Relaxed structures: CuAsF5

Sheets with different numbers of (010) layers were taken from layered CuAsF5, stacked as in the bulk. Indices refer to the conventional cell of the ordered crystal (C2/c). Each sheet stands free in vacuum, and its atoms and in-plane lattice relaxed.

CuAsF5 (C2/c), spin-polarized, not the ground state, relaxed in rVV10 (our DFT code):
{"group": "C2/c", "cell": {"a": 6.758, "b": 7.984, "c": 7.146, "beta": 99.35}, "sites": [["As", "4e", 0, 0.4287, 0.75], ["Cu", "4a", 0, 0, 0], ["F", "4e", 0, 0.0834, 0.25], ["F", "8f", 0.1236, 0.2697, 0.6352], ["F", "8f", 0.2215, 0.4239, 0.986]]}

CuAsF5 (C2/c), spin-polarized, not the ground state, relaxed in r2SCAN+D4 (our DFT code):
{"group": "C2/c", "cell": {"a": 6.809, "b": 7.797, "c": 7.12, "beta": 101.44}, "sites": [["As", "4e", 0, 0.4378, 0.75], ["Cu", "4a", 0, 0, 0], ["F", "4e", 0, 0.0753, 0.25], ["F", "8f", 0.1132, 0.2803, 0.6329], ["F", "8f", 0.228, 0.4215, 0.9738]]}

A sheet of CuAsF5 (C2/c), 1 layer, spin-polarized, not the ground state, relaxed in HSE06+D3 (VASP):
14
Lattice="7.3598 0.4972 0 -0.6589 5.9889 0 0 0 16.6771" pbc="T T F"
F 2.422 2.193 6.598
F 0.599 4.045 6.598
F 0.072 1.72 7.536
F 2.949 4.518 7.536
As 1.511 3.119 7.751
F 5.52 0.373 7.884
Cu 0 0 8.339
Cu 3.68 0.249 8.339
F 1.84 0.124 8.793
As 5.19 3.367 8.926
F 3.751 1.969 9.141
F 6.629 4.766 9.141
F 6.102 2.441 10.079
F 4.279 4.293 10.079

A sheet of CuAsF5 (C2/c), 1 layer, spin-polarized, not the ground state, relaxed in rVV10 (our DFT code):
14
Lattice="7.3329 0.6816 0 -0.5042 5.9226 0 0 0 16.6771" pbc="T T F"
F 2.484 2.148 6.576
F 0.678 4.115 6.576
F 0.045 1.733 7.525
F 3.117 4.53 7.525
As 1.581 3.132 7.747
F 5.5 0.511 7.772
Cu 0 0 8.339
Cu 3.666 0.341 8.339
F 1.833 0.17 8.906
As 5.248 3.472 8.93
F 3.712 2.074 9.152
F 6.784 4.871 9.152
F 6.15 2.489 10.101
F 4.345 4.456 10.101

A sheet of CuAsF5 (C2/c), 1 layer, spin-polarized, not the ground state, relaxed in r2SCAN+D3(BJ) (our DFT code):
14
Lattice="7.2916 0.5917 0 -0.5646 5.8216 0 0 0 16.6771" pbc="T T F"
F 2.443 2.116 6.652
F 0.638 4.002 6.652
F 0.079 1.686 7.506
F 3.002 4.432 7.506
F 5.469 0.444 7.832
As 1.541 3.059 7.795
Cu 0 0 8.339
Cu 3.646 0.296 8.339
F 1.823 0.148 8.845
As 5.186 3.355 8.882
F 3.725 1.981 9.171
F 6.648 4.728 9.171
F 6.089 2.412 10.025
F 4.284 4.298 10.025

A sheet of CuAsF5 (C2/c), 1 layer, spin-polarized, not the ground state, relaxed in r2SCAN+D4 (our DFT code):
14
Lattice="7.2911 0.5928 0 -0.5636 5.8203 0 0 0 16.6771" pbc="T T F"
F 2.443 2.115 6.654
F 0.639 4.002 6.654
F 0.079 1.686 7.507
F 3.002 4.431 7.507
F 5.468 0.445 7.832
As 1.541 3.058 7.796
Cu 0 0 8.339
Cu 3.646 0.296 8.339
F 1.823 0.148 8.845
As 5.187 3.355 8.881
F 3.725 1.982 9.17
F 6.648 4.727 9.17
F 6.088 2.411 10.023
F 4.285 4.298 10.023

A sheet of CuAsF5 (C2/c), 2 layers, spin-polarized, not the ground state, relaxed in HSE06+D3 (VASP):
28
Lattice="7.4527 0.3909 0 -0.7747 6.0612 0 0 0 20.6686" pbc="T T F"
F 2.383 2.212 6.269
F 0.568 4.044 6.269
F 0.025 1.738 7.235
F 2.927 4.518 7.235
As 1.476 3.128 7.428
F 5.59 0.293 7.648
Cu 7.449 0.399 8.017
Cu 2.955 6.248 8.017
F 1.863 0.098 8.302
As 5.202 3.324 8.574
F 3.775 1.923 8.792
F 6.629 4.724 8.792
F 6.114 2.414 9.743
F 4.291 4.233 9.743
F 0.952 1.007 10.926
F 2 5.25 10.926
F 3.29 1.498 11.877
F -0.338 4.758 11.877
As 1.863 0.098 12.094
F 5.202 3.324 12.366
Cu -0.384 3.022 12.652
Cu 3.336 3.235 12.652
F 1.476 3.128 13.021
As 5.59 0.293 13.24
F 7.041 1.683 13.434
F 3.364 4.965 13.434
F 4.682 1.209 14.4
F 5.722 5.438 14.4

A sheet of CuAsF5 (C2/c), 2 layers, spin-polarized, not the ground state, relaxed in rVV10 (our DFT code):
28
Lattice="7.4498 0.6135 0 -0.5878 5.9209 0 0 0 20.6686" pbc="T T F"
F 2.459 2.129 6.253
F 0.678 4.098 6.253
F 0.007 1.742 7.21
F 3.131 4.486 7.21
As 1.569 3.114 7.43
F 5.587 0.46 7.498
Cu 7.446 0.616 8.004
Cu 3.141 6.225 8.004
F 1.862 0.153 8.444
As 5.293 3.421 8.55
F 3.744 2.048 8.796
F 6.843 4.793 8.796
F 6.17 2.424 9.732
F 4.417 4.418 9.732
F 0.986 1.15 10.937
F 2.151 5.077 10.937
F 3.412 1.526 11.873
F -0.275 4.702 11.873
As 1.862 0.153 12.119
F 5.293 3.421 12.225
Cu -0.29 2.958 12.665
Cu 3.427 3.27 12.665
As 5.587 0.46 13.239
F 1.569 3.114 13.171
F 7.149 1.832 13.459
F 3.438 5.009 13.459
F 4.697 1.445 14.416
F 5.89 5.396 14.416

A sheet of CuAsF5 (C2/c), 2 layers, spin-polarized, not the ground state, relaxed in r2SCAN+D3(BJ) (our DFT code):
28
Lattice="7.3803 0.5153 0 -0.6557 5.8657 0 0 0 20.6686" pbc="T T F"
F 2.41 2.123 6.353
F 0.625 4 6.353
F 0.037 1.702 7.235
F 2.998 4.422 7.235
As 1.517 3.062 7.502
F 5.535 0.386 7.604
Cu 7.376 0.522 8.048
Cu 3.038 6.116 8.048
F 1.845 0.129 8.423
As 5.207 3.319 8.555
F 3.742 1.957 8.843
F 6.673 4.682 8.843
F 6.098 2.379 9.711
F 4.317 4.259 9.711
F 0.955 1.069 10.958
F 2.08 5.054 10.958
F 3.311 1.491 11.826
F -0.276 4.632 11.826
As 1.845 0.129 12.114
F 5.207 3.319 12.246
Cu -0.324 2.926 12.621
Cu 3.358 3.197 12.621
F 1.517 3.062 13.065
As 5.535 0.386 13.166
F 7.016 1.747 13.434
F 3.399 4.892 13.434
F 4.643 1.325 14.316
F 5.772 5.314 14.316

A sheet of CuAsF5 (C2/c), 2 layers, spin-polarized, not the ground state, relaxed in r2SCAN+D4 (our DFT code):
28
Lattice="7.3837 0.5129 0 -0.6582 5.868 0 0 0 20.6686" pbc="T T F"
F 2.408 2.123 6.364
F 0.626 4.001 6.364
F 0.035 1.703 7.246
F 2.998 4.421 7.246
As 1.517 3.062 7.514
F 5.538 0.385 7.615
Cu 7.38 0.52 8.056
Cu 3.038 6.117 8.056
F 1.846 0.128 8.427
As 5.209 3.319 8.561
F 3.743 1.956 8.849
F 6.674 4.681 8.849
F 6.099 2.379 9.717
F 4.318 4.258 9.717
F 0.955 1.068 10.951
F 2.078 5.057 10.951
F 3.311 1.491 11.82
F -0.277 4.633 11.82
As 1.846 0.128 12.108
F 5.209 3.319 12.242
Cu -0.325 2.927 12.613
Cu 3.359 3.198 12.613
F 1.517 3.062 13.054
As 5.538 0.385 13.154
F 7.019 1.744 13.423
F 3.398 4.893 13.423
F 4.647 1.324 14.304
F 5.771 5.314 14.304
